Relaxed structures: In5P3Sb2

In In5P3Sb2, every In atom was replaced by Al or Ga. Each began in the structure of In5P3Sb2, and the atoms and the lattice relaxed within its symmetry.

Ga5P3Sb2 (Imm2), relaxed in r2SCAN:
{"group": "Imm2", "cell": {"a": 4.045, "b": 20.305, "c": 5.689}, "sites": [["Ga", "2a", 0, 0, 0.0174], ["Ga", "4d", 0, 0.1891, 0.9698], ["Ga", "4d", 0, 0.4093, 0.0184], ["P", "2b", 0, 0.5, 0.7536], ["P", "4d", 0, 0.0909, 0.7506], ["Sb", "4d", 0, 0.3035, 0.7506]]}

Ga5P3Sb2 (Imm2), relaxed in PBEsol:
{"group": "Imm2", "cell": {"a": 4.033, "b": 20.244, "c": 5.669}, "sites": [["Ga", "2b", 0, 0.5, 0.9818], ["Ga", "4d", 0, 0.0906, 0.9813], ["Ga", "4d", 0, 0.3111, 0.0307], ["P", "2a", 0, 0, 0.2469], ["P", "4d", 0, 0.4094, 0.2499], ["Sb", "4d", 0, 0.1966, 0.2488]]}

Ga5P3Sb2 (Imm2), held on the lattice of In5P3Sb2, relaxed in r2SCAN:
{"group": "Imm2", "cell": {"a": 4.356, "b": 21.878, "c": 6.129}, "sites": [["Ga", "2a", 0, 0, 0.9887], ["Ga", "4d", 0, 0.1885, 0.0241], ["Ga", "4d", 0, 0.4096, 0.9851], ["P", "2b", 0, 0.5, 0.2417], ["P", "4d", 0, 0.0918, 0.247], ["Sb", "4d", 0, 0.3034, 0.2536]]}

Ga5P3Sb2 (Imm2), held on the lattice of In5P3Sb2, relaxed in PBEsol:
{"group": "Imm2", "cell": {"a": 4.333, "b": 21.763, "c": 6.095}, "sites": [["Ga", "2b", 0, 0.5, 0.9877], ["Ga", "4d", 0, 0.0903, 0.9845], ["Ga", "4d", 0, 0.3115, 0.0251], ["P", "2a", 0, 0, 0.2424], ["P", "4d", 0, 0.4083, 0.2474], ["Sb", "4d", 0, 0.1967, 0.253]]}
